Relaxed structures: GaB2P3

In GaB2P3, every Ga atom was replaced by Al, In or Sb. Each began in the structure of GaB2P3, and the atoms and the lattice relaxed within its symmetry.

AlB2P3 (P3m1), relaxed in PBE (VASP):
{"group": "P3m1", "cell": {"a": 3.414, "c": 8.646}, "sites": [["Al", "1a", 0, 0, 0.0041], ["B", "1b", "1/3", "2/3", 0.6521], ["B", "1c", "2/3", "1/3", 0.3526], ["P", "1a", 0, 0, 0.2801], ["P", "1b", "1/3", "2/3", 0.8805], ["P", "1c", "2/3", "1/3", 0.5806]]}

SbB2P3 (P3m1), unstable to distortion according to a learned potential, relaxed in PBE (VASP):
{"group": "P3m1", "cell": {"a": 3.186, "c": 10.875}, "sites": [["B", "1b", "1/3", "2/3", 0.6206], ["B", "1c", "2/3", "1/3", 0.3768], ["P", "1a", 0, 0, 0.3175], ["P", "1b", "1/3", "2/3", 0.7995], ["P", "1c", "2/3", "1/3", 0.559], ["Sb", "1a", 0, 0, 0.0765]]}

SbB2P3 (P3m1), held on the lattice of GaB2P3, relaxed in PBE (VASP):
{"group": "P3m1", "cell": {"a": 3.423, "c": 8.576}, "sites": [["B", "1b", "1/3", "2/3", 0.628], ["B", "1c", "2/3", "1/3", 0.3538], ["P", "1a", 0, 0, 0.3243], ["P", "1b", "1/3", "2/3", 0.8463], ["P", "1c", "2/3", "1/3", 0.575], ["Sb", "1a", 0, 0, 0.0226]]}
